Relaxed structures: MgBi2TiS6

In MgBi2TiS6, one Bi atom in 6 (site 2 of 2) was replaced by Zn or Cd. All runs used one cell of 30 atoms, in which the atoms and the lattice relaxed.

Zn substituting for Bi (site 2 of 2) in MgBi2TiS6 (R3), 1 in 6, spin-polarized, relaxed in PBEsol (VASP):
30
Lattice="-6.5893 0 0 -3.2947 5.7065 0 0 0 -17.0422" pbc="T T T"
Zn 0 0 -16.957
Mg -3.295 1.902 -16.29
S -1.896 0.193 -15.1
S -5.474 1.545 -15.1
S -2.514 3.968 -15.1
Bi -6.589 3.804 -14.108
Ti 0 0 -13.66
S -7.253 1.864 -12.231
S -4.577 4.2 -12.231
S -7.938 5.349 -12.231
Bi -3.295 1.902 -11.334
Mg -6.589 3.804 -10.62
S -2.581 0.134 -9.315
S -5.183 2.168 -9.315
S -2.12 3.404 -9.315
Bi 0 0 -8.384
Ti -3.295 1.902 -7.731
S -4.617 0.403 -6.471
S -1.335 1.507 -6.471
S -3.932 3.797 -6.471
Bi -6.589 3.804 -5.546
Mg 0 0 -4.753
S -5.832 2.078 -3.577
S -8.463 4.011 -3.577
S -5.473 5.323 -3.577
Bi -3.295 1.902 -2.614
Ti -6.589 3.804 -1.885
S -7.697 2.028 -0.774
S -4.498 3.733 -0.774
S -7.574 5.651 -0.774

Cd substituting for Bi (site 2 of 2) in MgBi2TiS6 (R3), 1 in 6, spin-polarized, relaxed in PBEsol (VASP):
30
Lattice="-6.6218 0 0 -3.3109 5.7347 0 0 0 -17.1181" pbc="T T T"
Cd 0 0 -17.115
Mg -3.311 1.912 -16.324
S -1.934 0.214 -15.074
S -5.47 1.568 -15.074
S -2.529 3.953 -15.074
Bi -6.622 3.823 -14.105
Ti 0 0 -13.668
S -7.278 1.868 -12.238
S -4.601 4.233 -12.238
S -7.987 5.368 -12.238
Bi -3.311 1.912 -11.381
Mg -6.622 3.823 -10.628
S -2.588 0.15 -9.363
S -5.198 2.167 -9.363
S -2.147 3.418 -9.363
Bi 0 0 -8.439
Ti -3.311 1.912 -7.768
S -4.635 0.396 -6.53
S -1.336 1.523 -6.53
S -3.962 3.816 -6.53
Bi -6.622 3.823 -5.575
Mg 0 0 -4.831
S -5.881 2.071 -3.627
S -8.51 4.057 -3.627
S -5.475 5.341 -3.627
Bi -3.311 1.912 -2.677
Ti -6.622 3.823 -1.967
S -7.836 2.155 -0.818
S -4.57 3.605 -0.818
S -7.459 5.709 -0.818
